Relaxed structures: FeGe2

Shear strain was applied to FeGe2 between [100] and [001]. The strain is the decrease of the right angle between them, in hundredths of a radian. Only the atoms relaxed in the strained cells.

FeGe2 (Fmmm), +1.5% shear strain between [100] and [001], spin-polarized, relaxed in PBEsol (GPAW):
{"group": "C2/m", "cell": {"a": 4.882, "b": 8.229, "c": 4.763, "beta": 119.97}, "sites": [["Fe", "4g", 0, 0.2498, 0], ["Ge", "4h", 0, 0.1563, 0.5], ["Ge", "4i", 0.1561, 0.5, 0.8119]]}

FeGe2 (Fmmm), +3% shear strain between [100] and [001], spin-polarized, relaxed in PBEsol (GPAW):
{"group": "C2/m", "cell": {"a": 4.883, "b": 8.229, "c": 4.732, "beta": 119.32}, "sites": [["Fe", "4g", 0, 0.2496, 0], ["Ge", "4h", 0, 0.1563, 0.5], ["Ge", "4i", 0.1562, 0.5, 0.8118]]}

FeGe2 (Fmmm), +4.5% shear strain between [100] and [001], spin-polarized, relaxed in PBEsol (GPAW):
{"group": "C2/m", "cell": {"a": 4.883, "b": 8.229, "c": 4.701, "beta": 118.68}, "sites": [["Fe", "4g", 0, 0.2506, 0], ["Ge", "4h", 0, 0.3437, 0.5], ["Ge", "4i", 0.1564, 0, 0.8118]]}
